Computed properties of Mg4RhCu (P4/mmm)

The starting structure is a calculated one from the Alexandria database (agm005867196).

We optimised the atoms and lattice with plane-wave r2SCAN in our DFT code, keeping the symmetry. For comparison we relaxed it with the hybrid HSE06 (our DFT code).

Computing times, on virtual CPUs of a shared AMD EPYC server
Method | k-points | One run
r2SCAN (our DFT code) | 12×12×4 | 65 s on 1 CPU
r2SCAN-L (VASP) | 12×12×4 | not given
r2SCAN+SOC (our DFT code) | 12×12×4 | 86 s on 1 CPU
HSE06 (our DFT code) | 10×10×3 | 58 s on 4 CPUs
One run is the wall time to compute the 6-atom cell from scratch, at fixed geometry with those k-points, plus any analysis of its bands, orbitals and charges, which differs between methods.

The plasma energy is the unscreened one, from the bands' slopes on the Fermi surface, which was sampled on a fine grid of its own, and not on the k-mesh. It is not the plasmon's energy, which is shifted by transitions between bands. Among metals that have been measured, Drude fits to optical data mostly come within 10% of such values for simple and noble metals. They are up to about 40% lower for transition metals and their compounds, and lower still for strongly correlated ones. The mean over directions is a root mean square. The resistivity is only the part that phonons cause in a perfect, ordered crystal, by the Boltzmann equation with harmonic phonons and no thermal expansion. In tests, half of 74 compounds measured 1.1 to 2 times r2SCAN's value, or 1.2 to 2.1 times PBEsol's, in part from their defects. A quarter measured more, carbides often several times as much, and a few about a third less than was computed. The mean over directions is the inverse of the mean conductivity, and is near a polycrystal's value. HSE06 tends to make a metal's bands too wide and its moments too large, so a GGA is often nearer to measurement.

Property | r2SCAN | HSE06
Formation energy (eV/atom) | −0.239 | −0.308
Volume per atom (Å³) | 17.11 | 17.32
Resistivity from phonons at 300 K (mean over directions), in μΩ cm | 5.64 | n/a
Drude plasma energy (mean over directions), in eV | 6.05 | n/a

It has no band gap in r2SCAN. It has none in HSE06 either.

At 0 K, r2SCAN finds no imaginary vibration in a supercell of 192 atoms.

The crystal is tetragonal, P4/mmm (No. 123), with a = 3.197 Å, c = 10.041 Å. Its sites are Mg 2g (0, 0, 0.3514), 2h (1/2, 1/2, 0.1414); Cu 1d (1/2, 1/2, 1/2); Rh 1a (0, 0, 0).